Relaxed structures: NaGaSi

In NaGaSi, every Na atom was replaced by Li or K. Each began in the structure of NaGaSi, and the atoms and the lattice relaxed within its symmetry.

NaGaSi (P63/mmc), relaxed in mBEEF (VASP):
{"group": "P6_3/mmc", "cell": {"a": 4.103, "c": 9.323}, "sites": [["Ga", "2c", "1/3", "2/3", 0.25], ["Na", "2a", 0, 0, 0], ["Si", "2d", "1/3", "2/3", 0.75]]}

NaGaSi (P63/mmc), relaxed in rSCAN (GPAW):
{"group": "P6_3/mmc", "cell": {"a": 4.12, "c": 9.35}, "sites": [["Ga", "2c", "1/3", "2/3", 0.25], ["Na", "2a", 0, 0, 0], ["Si", "2d", "1/3", "2/3", 0.75]]}

NaGaSi (P63/mmc), relaxed in LDA (SIESTA):
{"group": "P6_3/mmc", "cell": {"a": 4.074, "c": 8.933}, "sites": [["Ga", "2c", "1/3", "2/3", 0.25], ["Na", "2a", 0, 0, 0], ["Si", "2d", "1/3", "2/3", 0.75]]}

LiGaSi (P63/mmc), unstable to distortion according to a learned potential, relaxed in PBEsol (Quantum ESPRESSO):
{"group": "P6_3/mmc", "cell": {"a": 4.058, "c": 7.539}, "sites": [["Ga", "2c", "1/3", "2/3", 0.25], ["Li", "2a", 0, 0, 0], ["Si", "2d", "1/3", "2/3", 0.75]]}

LiGaSi (P63/mmc), unstable to distortion according to a learned potential, relaxed in r2SCAN (VASP):
{"group": "P6_3/mmc", "cell": {"a": 4.054, "c": 7.907}, "sites": [["Ga", "2c", "1/3", "2/3", 0.25], ["Li", "2a", 0, 0, 0], ["Si", "2d", "1/3", "2/3", 0.75]]}

LiGaSi (P63/mmc), unstable to distortion according to a learned potential, relaxed in mBEEF (VASP):
{"group": "P6_3/mmc", "cell": {"a": 4.041, "c": 7.836}, "sites": [["Ga", "2c", "1/3", "2/3", 0.25], ["Li", "2a", 0, 0, 0], ["Si", "2d", "1/3", "2/3", 0.75]]}

LiGaSi (P63/mmc), unstable to distortion according to a learned potential, relaxed in rSCAN (GPAW):
{"group": "P6_3/mmc", "cell": {"a": 4.081, "c": 8.037}, "sites": [["Ga", "2c", "1/3", "2/3", 0.25], ["Li", "2a", 0, 0, 0], ["Si", "2d", "1/3", "2/3", 0.75]]}

KGaSi (P63/mmc), relaxed in HSE06 (VASP):
{"group": "P6_3/mmc", "cell": {"a": 4.164, "c": 10.963}, "sites": [["Ga", "2c", "1/3", "2/3", 0.25], ["K", "2a", 0, 0, 0], ["Si", "2d", "1/3", "2/3", 0.75]]}

KGaSi (P63/mmc), relaxed in PBEsol (Quantum ESPRESSO):
{"group": "P6_3/mmc", "cell": {"a": 4.14, "c": 10.698}, "sites": [["Ga", "2c", "1/3", "2/3", 0.25], ["K", "2a", 0, 0, 0], ["Si", "2d", "1/3", "2/3", 0.75]]}

KGaSi (P63/mmc), relaxed in mBEEF (VASP):
{"group": "P6_3/mmc", "cell": {"a": 4.163, "c": 10.992}, "sites": [["Ga", "2c", "1/3", "2/3", 0.25], ["K", "2a", 0, 0, 0], ["Si", "2d", "1/3", "2/3", 0.75]]}

KGaSi (P63/mmc), relaxed in rSCAN (GPAW):
{"group": "P6_3/mmc", "cell": {"a": 4.168, "c": 10.82}, "sites": [["Ga", "2c", "1/3", "2/3", 0.25], ["K", "2a", 0, 0, 0], ["Si", "2d", "1/3", "2/3", 0.75]]}

KGaSi (P63/mmc), relaxed in LDA (SIESTA):
{"group": "P6_3/mmc", "cell": {"a": 4.118, "c": 10.405}, "sites": [["Ga", "2c", "1/3", "2/3", 0.25], ["K", "2a", 0, 0, 0], ["Si", "2d", "1/3", "2/3", 0.75]]}
